Relaxed structures: Co3Cu3S8

In Co3Cu3S8, one Cu atom in 6 (6-fold site) was replaced by Fe or Ni. All runs used one cell of 28 atoms, in which the atoms and the lattice relaxed.

Co3Cu3S8 (R-3m), relaxed in PBEsol:
{"group": "R-3m", "cell": {"a": 6.598, "c": 16.57}, "sites": [["Co", "9d", 0, 0.5, 0.5], ["Cu", "3a", 0, 0, 0], ["Cu", "6c", 0, 0, 0.3734], ["S", "6c", 0, 0, 0.2372], ["S", "18h", 0.0273, 0.5136, 0.7581]]}

Fe substituting for Cu (6-fold site) in Co3Cu3S8 (R-3m), 1 in 6, spin-polarized, relaxed in PBEsol:
{"group": "R-3m", "cell": {"a": 6.619, "c": 32.591}, "sites": [["Co", "18h", 0.0005, 0.5003, 0.7495], ["Cu", "3b", 0, 0, 0.5], ["Cu", "6c", 0, 0, 0.1877], ["Cu", "6c", 0, 0, 0.3126], ["Fe", "3a", 0, 0, 0], ["S", "6c", 0, 0, 0.1182], ["S", "6c", 0, 0, 0.381], ["S", "18h", 0.0263, 0.5132, 0.1207], ["S", "18h", 0.0325, 0.5162, 0.6232]]}

Fe substituting for Cu (6-fold site) in Co3Cu3S8 (R-3m), 1 in 6, spin-polarized, relaxed in r2SCAN (doubtful):
{"group": "R-3m", "cell": {"a": 6.698, "c": 33.029}, "sites": [["Co", "18h", 0.0006, 0.5003, 0.7495], ["Cu", "3b", 0, 0, 0.5], ["Cu", "6c", 0, 0, 0.1877], ["Cu", "6c", 0, 0, 0.3132], ["Fe", "3a", 0, 0, 0], ["S", "6c", 0, 0, 0.1186], ["S", "6c", 0, 0, 0.3809], ["S", "18h", 0.0265, 0.5132, 0.1209], ["S", "18h", 0.028, 0.514, 0.6227]]}

Ni substituting for Cu (6-fold site) in Co3Cu3S8 (R-3m), 1 in 6, relaxed in PBEsol:
{"group": "R-3m", "cell": {"a": 6.596, "c": 32.869}, "sites": [["Co", "18h", 0.0006, 0.5003, 0.7494], ["Cu", "3b", 0, 0, 0.5], ["Cu", "6c", 0, 0, 0.1871], ["Cu", "6c", 0, 0, 0.3135], ["Ni", "3a", 0, 0, 0], ["S", "6c", 0, 0, 0.1183], ["S", "6c", 0, 0, 0.3812], ["S", "18h", 0.0271, 0.5136, 0.1207], ["S", "18h", 0.0324, 0.5162, 0.6225]]}

Ni substituting for Cu (6-fold site) in Co3Cu3S8 (R-3m), 1 in 6, relaxed in r2SCAN:
{"group": "R-3m", "cell": {"a": 6.664, "c": 33.23}, "sites": [["Co", "18h", 0.0006, 0.5003, 0.7494], ["Cu", "3b", 0, 0, 0.5], ["Cu", "6c", 0, 0, 0.1872], ["Cu", "6c", 0, 0, 0.3134], ["Ni", "3a", 0, 0, 0], ["S", "6c", 0, 0, 0.1186], ["S", "6c", 0, 0, 0.3809], ["S", "18h", 0.0263, 0.5132, 0.1209], ["S", "18h", 0.0316, 0.5158, 0.6227]]}
